Relaxed structures: Ge3Si3N8

A uniaxial stress strained Ge3Si3N8 along [100]. Positive strain is tensile. Indices refer to the conventional cell of the ordered crystal (Pm). On the hexagonal axes of the simpler crystal in which Si and Ge aren't told apart, [100] is of the type <11-20>. The atoms and the rest of the lattice relaxed, so that the only stress is the imposed one.

Ge3Si3N8 (Pm), -1.5% uniaxial strain along [100], relaxed in PBE (VASP):
{"group": "Pm", "cell": {"a": 7.749, "b": 3.02, "c": 7.907, "beta": 119.2}, "sites": [["Ge", "1a", 0.5936, 0, 0.8234], ["Ge", "1b", 0.3994, 0.5, 0.1708], ["Ge", "1b", 0.8344, 0.5, 0.2357], ["N", "1a", 0.3129, 0, 0.0168], ["N", "1a", 0.3233, 0, 0.6633], ["N", "1a", 0.7042, 0, 0.6612], ["N", "1a", 0.9846, 0, 0.3019], ["N", "1b", 0.0281, 0.5, 0.6969], ["N", "1b", 0.3062, 0.5, 0.3482], ["N", "1b", 0.669, 0.5, 0.3401], ["N", "1b", 0.6694, 0.5, 0.9717], ["Si", "1a", 0.1667, 0, 0.7634], ["Si", "1a", 0.2393, 0, 0.4158], ["Si", "1b", 0.7689, 0.5, 0.5908]]}

Ge3Si3N8 (Pm), +1.5% uniaxial strain along [100], relaxed in PBE (VASP):
{"group": "Pm", "cell": {"a": 7.886, "b": 3.009, "c": 7.906, "beta": 119.26}, "sites": [["Ge", "1a", 0.769, 0, 0.5892], ["Ge", "1b", 0.2304, 0.5, 0.4041], ["Ge", "1b", 0.593, 0.5, 0.8309], ["N", "1a", 0.0416, 0, 0.7124], ["N", "1a", 0.3021, 0, 0.3196], ["N", "1a", 0.662, 0, 0.3209], ["N", "1a", 0.6804, 0, 0.981], ["N", "1b", 0.3267, 0.5, 0.6714], ["N", "1b", 0.3346, 0.5, 0.0311], ["N", "1b", 0.6906, 0.5, 0.6616], ["N", "1b", 0.9593, 0.5, 0.2994], ["Si", "1a", 0.4089, 0, 0.1702], ["Si", "1a", 0.8241, 0, 0.2314], ["Si", "1b", 0.1773, 0.5, 0.7768]]}

Ge3Si3N8 (Pm), +3% uniaxial strain along [100], relaxed in PBE (VASP):
{"group": "Pm", "cell": {"a": 7.876, "b": 3.004, "c": 7.9, "beta": 118.19}, "sites": [["Ge", "1a", 0.7688, 0, 0.5872], ["Ge", "1b", 0.2309, 0.5, 0.4062], ["Ge", "1b", 0.5907, 0.5, 0.8295], ["N", "1a", 0.0409, 0, 0.7161], ["N", "1a", 0.3046, 0, 0.3226], ["N", "1a", 0.6626, 0, 0.3197], ["N", "1a", 0.6796, 0, 0.9794], ["N", "1b", 0.326, 0.5, 0.6727], ["N", "1b", 0.3357, 0.5, 0.0324], ["N", "1b", 0.688, 0.5, 0.6583], ["N", "1b", 0.9599, 0.5, 0.2962], ["Si", "1a", 0.4111, 0, 0.1716], ["Si", "1a", 0.8244, 0, 0.2277], ["Si", "1b", 0.1769, 0.5, 0.7804]]}

Ge3Si3N8 (Pm), +3% uniaxial strain along [100], other dimensions held, relaxed in PBE (VASP):
{"group": "Pm", "cell": {"a": 7.955, "b": 3.014, "c": 7.974, "beta": 118.85}, "sites": [["Ge", "1a", 0.7704, 0, 0.5886], ["Ge", "1b", 0.2291, 0.5, 0.4047], ["Ge", "1b", 0.5921, 0.5, 0.8292], ["N", "1a", 0.0426, 0, 0.7138], ["N", "1a", 0.3029, 0, 0.3214], ["N", "1a", 0.6619, 0, 0.3204], ["N", "1a", 0.6787, 0, 0.9797], ["N", "1b", 0.3268, 0.5, 0.6719], ["N", "1b", 0.3349, 0.5, 0.0323], ["N", "1b", 0.6918, 0.5, 0.6615], ["N", "1b", 0.9582, 0.5, 0.2969], ["Si", "1a", 0.4097, 0, 0.1719], ["Si", "1a", 0.8224, 0, 0.2288], ["Si", "1b", 0.1786, 0.5, 0.7789]]}
